Relaxed structures: SnGeO4

Films of SnGeO4 with (010) faces were cut to different thicknesses. Each has the bulk's composition, and bare surfaces. Indices refer to the conventional cell of the ordered crystal (Cmmm). On the tetragonal axes of the simpler crystal in which Ge and Sn aren't told apart, (010) is of the type {110}. The in-plane lattice was held at the bulk's, and all atoms relaxed.

The (010) surface of SnGeO4 (Cmmm), 6.6 Å film, relaxed in PBE+D3 (CP2K):
12
Lattice="6.5205 0 0 0 3.1026 0 0 0 18.7519" pbc="T T F"
O 3.26 1.551 6.318
Ge 3.26 0 7.348
O 1.29 0 7.514
O 5.23 0 7.514
Sn 0 1.551 7.965
O 3.26 1.551 8.784
O 0 1.551 9.968
Sn 3.26 1.551 10.787
O 1.97 0 11.238
O 4.55 0 11.238
Ge 0 0 11.404
O 0 1.551 12.434

The (010) surface of SnGeO4 (Cmmm), 10.0 Å film, relaxed in PBE+D3 (CP2K):
18
Lattice="6.5205 0 0 0 3.1026 0 0 0 22.0746" pbc="T T F"
O 3.26 1.551 6.466
O 1.283 0 7.497
Ge 3.26 0 7.528
O 5.238 0 7.497
Sn 0 1.551 7.813
O 3.26 1.551 8.929
O 0 1.551 9.833
Ge 0 0 11.037
O 1.874 0 11.037
O 4.647 0 11.037
Sn 3.26 1.551 11.037
O 0 1.551 12.242
O 3.26 1.551 13.146
Sn 0 1.551 14.261
Ge 3.26 0 14.547
O 1.283 0 14.577
O 5.238 0 14.577
O 3.26 1.551 15.608

The (010) surface of SnGeO4 (Cmmm), 13.3 Å film, relaxed in PBE+D3 (CP2K):
24
Lattice="6.5205 0 0 0 3.1026 0 0 0 25.3972" pbc="T T F"
O 3.26 1.551 6.392
Ge 3.26 0 7.444
O 1.283 0 7.511
O 5.237 0 7.511
Sn 0 1.551 7.885
O 3.26 1.551 8.847
O 0 1.551 9.901
Sn 3.26 1.551 10.907
O 1.9 0 11.046
O 4.62 0 11.046
Ge 0 0 11.167
O 0 1.551 12.326
O 3.26 1.551 13.071
Ge 3.26 0 14.23
O 1.36 0 14.351
O 5.16 0 14.351
Sn 0 1.551 14.49
O 3.26 1.551 15.496
O 0 1.551 16.55
Sn 3.26 1.551 17.512
O 1.977 0 17.886
O 4.544 0 17.886
Ge 0 0 17.953
O 0 1.551 19.006
